Computed properties of TaCr2Mo8 (C2/m)

TaCr2Mo8 was modelled from TaW2Mo8 (C2/m) by replacing W by Cr.

Structure relaxed by r2SCAN in our DFT code. Relaxed separately: the hybrid HSE06 (our DFT code) and PBEsol (our DFT code).

Computing times, on virtual CPUs of a shared AMD EPYC server
Method | k-points | One run
r2SCAN (our DFT code) | 8×8×5 | 2.2 min on 1 CPU
r2SCAN (GPAW) | 8×8×5 | not given
PBEsol (our DFT code) | 8×8×5 | 86 s on 1 CPU
r2SCAN+rVV10 (our DFT code) | 8×8×5 | 57 s on 2 CPUs
HSE06 (our DFT code) | 8×8×5 | 60 s on 12 CPUs
One run is the wall time to compute the 11-atom cell from scratch, at fixed geometry with those k-points, plus any analysis of its bands, orbitals and charges, which differs between methods.

The properties listed below are for a state with no moment on Cr. HSE06 tends to make a metal's bands too wide and its moments too large, so a GGA is often nearer to measurement. The density of states is a broadened average over interpolated bands, and can be 20% or more from the value at the Fermi level itself.

The crystal is monoclinic (C2/m). Its primitive cell in fractional coordinates:
a, b, c = 6.797, 6.797, 6.795 Å; α, β, γ = 118.3°, 118.3°, 37.76°
Mo 0.0955 0.0955 0.4585
Mo 0.9045 0.9045 0.5415
Mo 0.1833 0.1833 0.9078
Mo 0.8167 0.8167 0.0922
Mo 0.3585 0.3585 0.8088
Mo 0.6415 0.6415 0.1912
Mo 0.4547 0.4547 0.2758
Mo 0.5453 0.5453 0.7242
Ta 0 0 0
Cr 0.2713 0.2713 0.366
Cr 0.7287 0.7287 0.634

Property | Method and value
Formation energy (eV/atom) | r2SCAN gives 0.061, HSE06 gives 0.199, PBEsol gives 0.015
Volume per atom (Å³) | r2SCAN gives 15.12, HSE06 gives 14.93, PBEsol gives 14.82
Bulk modulus (GPa) | PBEsol gives 269
Density of states within 0.4 eV of E_F (states/eV per atom) | r2SCAN gives 0.60, HSE06 gives 0.43, PBEsol gives 0.67
Shear modulus (GPa) | PBEsol gives 116

It has no band gap in r2SCAN, and the states at the Fermi level are mainly Mo d and Cr d. It has none in HSE06 either. The machine-learned potential SevenNet-l3i5 disagrees on the shear modulus, giving 47 GPa.

At 0 K, PBEsol finds no imaginary vibration at the zone centre. In r2SCAN it is unstable against its elements.